Relaxed structures: Li6PBi

Biaxial strain was applied to Li6PBi in the (0001) plane. Positive strain is tensile. The atoms and the rest of the lattice relaxed, so that the only stress is the imposed one.

Li6PBi (P-6m2), relaxed in PBE (GPAW):
{"group": "P-6m2", "cell": {"a": 4.543, "c": 8.066}, "sites": [["Bi", "1d", "1/3", "2/3", 0.5], ["Li", "1e", "2/3", "1/3", 0], ["Li", "1f", "2/3", "1/3", 0.5], ["Li", "2g", 0, 0, 0.3188], ["Li", "2h", "1/3", "2/3", 0.1531], ["P", "1a", 0, 0, 0]]}

Li6PBi (P-6m2), -1.5% biaxial strain in the (0001) plane, relaxed in PBE (GPAW):
{"group": "P-6m2", "cell": {"a": 4.475, "c": 8.075}, "sites": [["Bi", "1d", "1/3", "2/3", 0.5], ["Li", "1e", "2/3", "1/3", 0], ["Li", "1f", "2/3", "1/3", 0.5], ["Li", "2g", 0, 0, 0.3192], ["Li", "2h", "1/3", "2/3", 0.1524], ["P", "1a", 0, 0, 0]]}

Li6PBi (P-6m2), -0.75% biaxial strain in the (0001) plane, relaxed in PBE (GPAW):
{"group": "P-6m2", "cell": {"a": 4.509, "c": 8.07}, "sites": [["Bi", "1d", "1/3", "2/3", 0.5], ["Li", "1e", "2/3", "1/3", 0], ["Li", "1f", "2/3", "1/3", 0.5], ["Li", "2g", 0, 0, 0.319], ["Li", "2h", "1/3", "2/3", 0.1527], ["P", "1a", 0, 0, 0]]}

Li6PBi (P-6m2), +0.75% biaxial strain in the (0001) plane, relaxed in PBE (GPAW):
{"group": "P-6m2", "cell": {"a": 4.577, "c": 8.062}, "sites": [["Bi", "1d", "1/3", "2/3", 0.5], ["Li", "1e", "2/3", "1/3", 0], ["Li", "1f", "2/3", "1/3", 0.5], ["Li", "2g", 0, 0, 0.3186], ["Li", "2h", "1/3", "2/3", 0.1535], ["P", "1a", 0, 0, 0]]}

Li6PBi (P-6m2), +1.5% biaxial strain in the (0001) plane, relaxed in PBE (GPAW):
{"group": "P-6m2", "cell": {"a": 4.611, "c": 8.059}, "sites": [["Bi", "1d", "1/3", "2/3", 0.5], ["Li", "1e", "2/3", "1/3", 0], ["Li", "1f", "2/3", "1/3", 0.5], ["Li", "2g", 0, 0, 0.3183], ["Li", "2h", "1/3", "2/3", 0.1539], ["P", "1a", 0, 0, 0]]}

Li6PBi (P-6m2), +1.5% biaxial strain in the (0001) plane, other dimensions held, relaxed in PBE (GPAW):
{"group": "P-6m2", "cell": {"a": 4.611, "c": 8.066}, "sites": [["Bi", "1d", "1/3", "2/3", 0.5], ["Li", "1e", "2/3", "1/3", 0], ["Li", "1f", "2/3", "1/3", 0.5], ["Li", "2g", 0, 0, 0.3183], ["Li", "2h", "1/3", "2/3", 0.1539], ["P", "1a", 0, 0, 0]]}
